Crystal record: Pb2SeS3 (Fmm2)

This crystal was built from PbSe2 (I4/mcm) by replacing 75% of the Se by S in an ordered pattern.

Structure relaxed by r2SCAN in our DFT code. Relaxed separately: PBEsol (our DFT code), the machine-learned potential PET-MAD-S 1.6 and TPSS (VASP).

Computing times, on virtual CPUs of a shared AMD EPYC server
Method | k-points | One run
r2SCAN (our DFT code) | 5×5×5 | 41 s on 1 CPU
r2SCAN (VASP) | 5×5×5 | not given
PBEsol (our DFT code) | 5×5×5 | 55 s on 1 CPU
TPSS (VASP) | 5×5×5 | not given
HSE06 (PySCF) | 3×3×3 | not given
PET-MAD-S 1.6 | n/a | 1.1 s on 1 CPU
One run is the wall time to compute the 6-atom cell from scratch, at fixed geometry with those k-points, plus any analysis of its bands, orbitals and charges, which differs between methods.

Spin-orbit coupling is left out of the properties listed below, though the crystal holds Pb. The formation energy's elemental references include the S8 molecule.

The crystal is orthorhombic (Fmm2). Its primitive cell in POSCAR format:
Pb2SeS3
1.0
-3.1195 3.1195 3.8085
3.1195 -3.1195 3.8085
3.1198 3.1198 -3.8085
S Se Pb
3 1 2
Direct
0.1187 0.6178 0.7365
0.8822 0.3813 0.2635
0.6309 0.8691 0.5
0.3789 0.1211 0.5
0.7447 0.7553 0
0.2447 0.2553 0

Pb has 6 S at 3.08 to 3.17 and 2 Se at 3.15 Å.

Property | r2SCAN | PBEsol | PET-MAD-S 1.6 | TPSS
Band gap (eV) | 0.18 | 0.00 | n/a | 0.00
Formation energy (eV/atom) | −0.415 | −0.334 | −0.411 | −0.347
Volume per atom (Å³) | 24.71 | 23.75 | 24.84 | 24.50
Bulk modulus (GPa) | n/a | n/a | 50 | n/a
Shear modulus (GPa) | n/a | n/a | 24 | n/a
Debye temperature from elasticity (K) | n/a | n/a | 216 | n/a

At 0 K, r2SCAN finds no imaginary vibration at the zone centre, though PBEsol finds it unstable, with imaginary vibration at the zone centre (down to 53i cm⁻¹).